Relaxed structures: Sn2SiGe3

The amount of In in Sn2SiGe3 was varied, by putting it in place of one Sn atom (site 2 of 2) in cells of 54, 24 and 12 atoms. In each cell the atoms and the lattice relaxed.

In substituting for Sn (site 2 of 2) in Sn2SiGe3 (P3m1), 5.56% In, relaxed in PBEsol:
{"group": "R3m", "cell": {"a": 12.536, "c": 30.961}, "sites": [["Ge", "3a", 0, 0, 0.0886], ["Ge", "3a", 0, 0, 0.422], ["Ge", "3a", 0, 0, 0.7552], ["Ge", "9b", 0.1089, 0.2178, 0.9715], ["Ge", "9b", 0.1102, 0.5551, 0.3051], ["Ge", "9b", 0.1106, 0.5553, 0.9716], ["Ge", "9b", 0.2215, 0.1107, 0.8552], ["Ge", "9b", 0.2218, 0.4437, 0.8554], ["Ge", "9b", 0.2221, 0.111, 0.5221], ["Ge", "18c", 0.0007, 0.3339, 0.7551], ["In", "3a", 0, 0, 0.0047], ["Si", "9b", 0.2205, 0.1102, 0.1117], ["Si", "9b", 0.2221, 0.4441, 0.4445], ["Si", "9b", 0.2221, 0.4442, 0.1114], ["Sn", "3a", 0, 0, 0.3361], ["Sn", "3a", 0, 0, 0.6694], ["Sn", "9b", 0.1104, 0.5552, 0.2201], ["Sn", "9b", 0.1107, 0.5554, 0.5538], ["Sn", "9b", 0.111, 0.2219, 0.2201], ["Sn", "18c", 0.0007, 0.3357, 0.6692]]}

In substituting for Sn (site 2 of 2) in Sn2SiGe3 (P3m1), 12.5% In, relaxed in PBEsol:
{"group": "P3m1", "cell": {"a": 8.337, "c": 10.354}, "sites": [["Ge", "1a", 0, 0, 0.6012], ["Ge", "1b", "1/3", "2/3", 0.2516], ["Ge", "1c", "2/3", "1/3", 0.8963], ["Ge", "3d", 0.0003, 0.5002, 0.5979], ["Ge", "3d", 0.1677, 0.3354, 0.8998], ["Ge", "3d", 0.3268, 0.1634, 0.2459], ["In", "1a", 0, 0, 0.3492], ["Si", "1c", "2/3", "1/3", 0.6655], ["Si", "3d", 0.1663, 0.3325, 0.6685], ["Sn", "1b", "1/3", "2/3", 0.9982], ["Sn", "3d", 0.3344, 0.1672, 0.9935], ["Sn", "3d", 0.5025, 0.0049, 0.3404]]}

In substituting for Sn (site 2 of 2) in Sn2SiGe3 (P3m1), 25% In, relaxed in PBEsol:
12
Lattice="4.1489 0 0 -2.0745 3.5931 0 0 0 20.8813" pbc="T T T"
Ge 0 0 2.525
In 0 2.395 3.627
Ge 0 2.395 6.272
Si 2.074 1.198 7.006
Ge 2.074 1.198 9.402
Sn 0 0 10.405
Ge 0 0 13.028
Sn 0 2.395 14.026
Ge 0 2.395 16.679
Si 2.074 1.198 17.393
Ge 2.074 1.198 19.784
Sn 0 0 20.802
